Relaxed structures: Zn3P2S8

In Zn3P2S8, one Zn atom in 6 (site 2 of 2) was replaced by Li, Al or Ga. All runs used one cell of 26 atoms, in which the atoms and the lattice relaxed.

Zn3P2S8 (P-4n2), relaxed in PBEsol (VASP):
{"group": "P-4n2", "cell": {"a": 7.727, "c": 9.047}, "sites": [["P", "4g", 0.243, 0.257, 0.75], ["S", "8i", 0.0175, 0.7481, 0.3595], ["S", "8i", 0.0297, 0.2335, 0.877], ["Zn", "2b", 0, 0, 0.5], ["Zn", "4h", 0, 0.5, 0.5149]]}

Li substituting for Zn (site 2 of 2) in Zn3P2S8 (P-4n2), 1 in 6, relaxed in PBEsol (VASP):
{"group": "P-4", "cell": {"a": 7.759, "c": 9.034}, "sites": [["Li", "1c", 0.5, 0.5, 0], ["P", "4h", 0.2474, 0.252, 0.7513], ["S", "4h", 0.0159, 0.7491, 0.3622], ["S", "4h", 0.0291, 0.236, 0.8741], ["S", "4h", 0.2455, 0.5202, 0.1403], ["S", "4h", 0.2662, 0.4668, 0.6236], ["Zn", "1b", 0, 0, 0.5], ["Zn", "2g", 0, 0.5, 0.515], ["Zn", "2g", 0, 0.5, 0.9917]]}

Al substituting for Zn (site 2 of 2) in Zn3P2S8 (P-4n2), 1 in 6, relaxed in PBEsol (VASP):
{"group": "P-4", "cell": {"a": 7.681, "c": 9.116}, "sites": [["Al", "1c", 0.5, 0.5, 0], ["P", "4h", 0.2395, 0.2561, 0.7481], ["S", "4h", 0.0141, 0.7465, 0.36], ["S", "4h", 0.0231, 0.2301, 0.8722], ["S", "4h", 0.2484, 0.5125, 0.1316], ["S", "4h", 0.2675, 0.4731, 0.6248], ["Zn", "1b", 0, 0, 0.5], ["Zn", "2g", 0, 0.5, 0.5161], ["Zn", "2g", 0, 0.5, 0.9736]]}

Ga substituting for Zn (site 2 of 2) in Zn3P2S8 (P-4n2), 1 in 6, spin-polarized, relaxed in PBEsol (VASP):
{"group": "P-4", "cell": {"a": 7.854, "c": 8.98}, "sites": [["Ga", "1c", 0.5, 0.5, 0], ["P", "4h", 0.2435, 0.2515, 0.7484], ["S", "4h", 0.0176, 0.7493, 0.3641], ["S", "4h", 0.0339, 0.2334, 0.8778], ["S", "4h", 0.2348, 0.5188, 0.1457], ["S", "4h", 0.2653, 0.465, 0.624], ["Zn", "1b", 0, 0, 0.5], ["Zn", "2g", 0, 0.5, 0.5181], ["Zn", "2g", 0, 0.5, 0.98]]}
